Relaxed structures: CdIn2O4

In CdIn2O4, one Cd atom in 4 was replaced by Co, Ni or As. All runs used one cell of 28 atoms, in which the atoms and the lattice relaxed.

Co substituting for Cd in CdIn2O4 (I41/amd), 1 in 4, spin-polarized, relaxed in r2SCAN:
{"group": "P-4m2", "cell": {"a": 6.458, "c": 9.14}, "sites": [["Cd", "1b", 0.5, 0.5, 0], ["Cd", "2g", 0, 0.5, 0.7492], ["Co", "1d", 0, 0, 0.5], ["In", "4j", 0, 0.2473, 0.1288], ["In", "4k", 0.2468, 0.5, 0.3786], ["O", "4j", 0, 0.2257, 0.8896], ["O", "4j", 0, 0.2614, 0.3717], ["O", "4k", 0.2226, 0.5, 0.1418], ["O", "4k", 0.2775, 0.5, 0.6135]]}

Co substituting for Cd in CdIn2O4 (I41/amd), 1 in 4, spin-polarized, relaxed in PBEsol:
{"group": "P-4m2", "cell": {"a": 6.451, "c": 9.123}, "sites": [["Cd", "1b", 0.5, 0.5, 0], ["Cd", "2g", 0, 0.5, 0.7493], ["Co", "1d", 0, 0, 0.5], ["In", "4j", 0, 0.247, 0.1292], ["In", "4k", 0.2466, 0.5, 0.379], ["O", "4j", 0, 0.2265, 0.8893], ["O", "4j", 0, 0.2579, 0.374], ["O", "4k", 0.223, 0.5, 0.142], ["O", "4k", 0.2769, 0.5, 0.6141]]}

Co substituting for Cd in CdIn2O4 (I41/amd), 1 in 4, spin-polarized, relaxed in r2SCAN+rVV10:
{"group": "P-4m2", "cell": {"a": 6.438, "c": 9.11}, "sites": [["Cd", "1b", 0.5, 0.5, 0], ["Cd", "2g", 0, 0.5, 0.7492], ["Co", "1d", 0, 0, 0.5], ["In", "4j", 0, 0.2473, 0.1289], ["In", "4k", 0.2467, 0.5, 0.3786], ["O", "4j", 0, 0.226, 0.8896], ["O", "4j", 0, 0.2608, 0.372], ["O", "4k", 0.2229, 0.5, 0.1417], ["O", "4k", 0.2773, 0.5, 0.6137]]}

Co substituting for Cd in CdIn2O4 (I41/amd), 1 in 4, spin-polarized, relaxed in HSE06:
{"group": "P-4m2", "cell": {"a": 6.453, "c": 9.133}, "sites": [["Cd", "1b", 0.5, 0.5, 0], ["Cd", "2g", 0, 0.5, 0.7493], ["Co", "1d", 0, 0, 0.5], ["In", "4j", 0, 0.2475, 0.1286], ["In", "4k", 0.2471, 0.5, 0.3783], ["O", "4j", 0, 0.2251, 0.8895], ["O", "4j", 0, 0.2629, 0.3708], ["O", "4k", 0.2224, 0.5, 0.1417], ["O", "4k", 0.2775, 0.5, 0.6131]]}

Ni substituting for Cd in CdIn2O4 (I41/amd), 1 in 4, spin-polarized, relaxed in r2SCAN:
{"group": "P-4m2", "cell": {"a": 6.474, "c": 9.085}, "sites": [["Cd", "1b", 0.5, 0.5, 0], ["Cd", "2g", 0, 0.5, 0.7489], ["In", "4j", 0, 0.2469, 0.1295], ["In", "4k", 0.2468, 0.5, 0.3793], ["Ni", "1d", 0, 0, 0.5], ["O", "4j", 0, 0.2247, 0.8887], ["O", "4j", 0, 0.2609, 0.3759], ["O", "4k", 0.2211, 0.5, 0.1416], ["O", "4k", 0.2788, 0.5, 0.6149]]}

Ni substituting for Cd in CdIn2O4 (I41/amd), 1 in 4, spin-polarized, relaxed in PBEsol:
{"group": "P-4m2", "cell": {"a": 6.462, "c": 9.086}, "sites": [["Cd", "1b", 0.5, 0.5, 0], ["Cd", "2g", 0, 0.5, 0.749], ["In", "4j", 0, 0.2468, 0.1296], ["In", "4k", 0.2466, 0.5, 0.3794], ["Ni", "1d", 0, 0, 0.5], ["O", "4j", 0, 0.2257, 0.8886], ["O", "4j", 0, 0.2582, 0.3767], ["O", "4k", 0.2221, 0.5, 0.1416], ["O", "4k", 0.2779, 0.5, 0.6151]]}

Ni substituting for Cd in CdIn2O4 (I41/amd), 1 in 4, spin-polarized, relaxed in r2SCAN+rVV10:
{"group": "P-4m2", "cell": {"a": 6.456, "c": 9.047}, "sites": [["Cd", "1b", 0.5, 0.5, 0], ["Cd", "2g", 0, 0.5, 0.749], ["In", "4j", 0, 0.2469, 0.1296], ["In", "4k", 0.2467, 0.5, 0.3793], ["Ni", "1d", 0, 0, 0.5], ["O", "4j", 0, 0.2248, 0.8885], ["O", "4j", 0, 0.2606, 0.3764], ["O", "4k", 0.2213, 0.5, 0.1413], ["O", "4k", 0.2788, 0.5, 0.6153]]}

As substituting for Cd in CdIn2O4 (I41/amd), 1 in 4, relaxed in r2SCAN:
28
Lattice="4.5603 0.0004 4.5589 4.6345 0.1485 -4.6331 0.1487 9.3479 -0.148" pbc="T T T"
In 5.794 1.335 -3.506
O 5.891 3.514 -3.371
O 3.54 8.109 -1.499
O 5.885 1.395 -1.327
O 7.929 3.514 -1.333
In 3.52 5.916 -1.282
In 8.065 1.336 -1.237
In 5.719 3.559 -1.161
O 3.493 3.726 -1.007
O 5.55 5.647 -0.993
Cd 4.767 9.415 -0.211
O 8.201 1.007 0.917
In 8.218 8.21 0.895
O 1.451 8.256 0.883
In 5.838 5.916 1.037
O 3.508 6.223 1.05
O 6.054 8.109 1.017
In 3.423 3.488 1.133
O 5.564 3.726 1.064
O 8.046 6.074 1.069
O 3.33 1.316 1.226
As 2.434 7.165 2.124
Cd 6.89 2.356 2.227
O 3.675 8.257 3.11
O 5.93 6.081 3.187
In 5.947 8.262 3.171
O 5.598 1.029 3.519
Cd 4.694 4.655 4.422

As substituting for Cd in CdIn2O4 (I41/amd), 1 in 4, relaxed in PBEsol:
28
Lattice="4.5669 0.0004 4.5665 4.6237 0.1286 -4.6232 0.1292 9.3038 -0.1283" pbc="T T T"
In 5.783 1.309 -3.494
O 5.883 3.491 -3.362
O 3.516 8.066 -1.463
O 5.877 1.369 -1.313
O 7.926 3.491 -1.319
In 3.507 5.878 -1.265
In 8.058 1.309 -1.219
In 5.72 3.538 -1.156
O 3.503 3.697 -1.01
O 5.564 5.648 -1.001
Cd 4.742 9.366 -0.179
O 8.189 1.016 0.942
O 1.387 8.202 0.901
In 8.198 8.168 0.931
O 6.026 8.067 1.048
In 3.426 3.479 1.138
O 5.573 3.697 1.061
In 5.828 5.878 1.056
O 8.032 6.028 1.098
O 3.484 6.129 1.08
O 3.331 1.3 1.233
Cd 6.887 2.346 2.243
As 2.404 7.1 2.159
O 5.919 6.027 3.211
O 3.664 8.203 3.18
In 5.924 8.213 3.207
O 5.605 1.033 3.526
Cd 4.683 4.633 4.447

As substituting for Cd in CdIn2O4 (I41/amd), 1 in 4, relaxed in r2SCAN+rVV10:
28
Lattice="4.5469 0.0002 4.5455 4.6142 0.1471 -4.6128 0.147 9.311 -0.1467" pbc="T T T"
O 5.856 3.502 -3.348
O 3.533 8.075 -1.491
O 5.862 1.381 -1.317
O 7.892 3.503 -1.312
In 3.507 5.891 -1.275
In 5.688 3.536 -1.145
O 3.473 3.713 -0.998
O 5.537 5.626 -0.994
Cd 4.745 9.381 -0.202
O 8.172 1.004 0.919
O 1.445 8.221 0.876
In 8.199 8.173 0.89
In 5.819 5.891 1.036
O 6.035 8.075 1.01
In 1.159 1.183 1.121
In 3.401 3.502 1.142
O 5.541 3.713 1.071
O 8.02 6.044 1.069
O 3.483 6.166 1.06
O 3.321 1.323 1.222
As 2.413 7.131 2.129
Cd 6.872 2.347 2.218
O 3.669 8.221 3.099
O 5.908 6.058 3.182
In 5.931 8.233 3.158
In 3.423 1.184 3.384
O 5.585 1.031 3.505
Cd 4.685 4.636 4.404
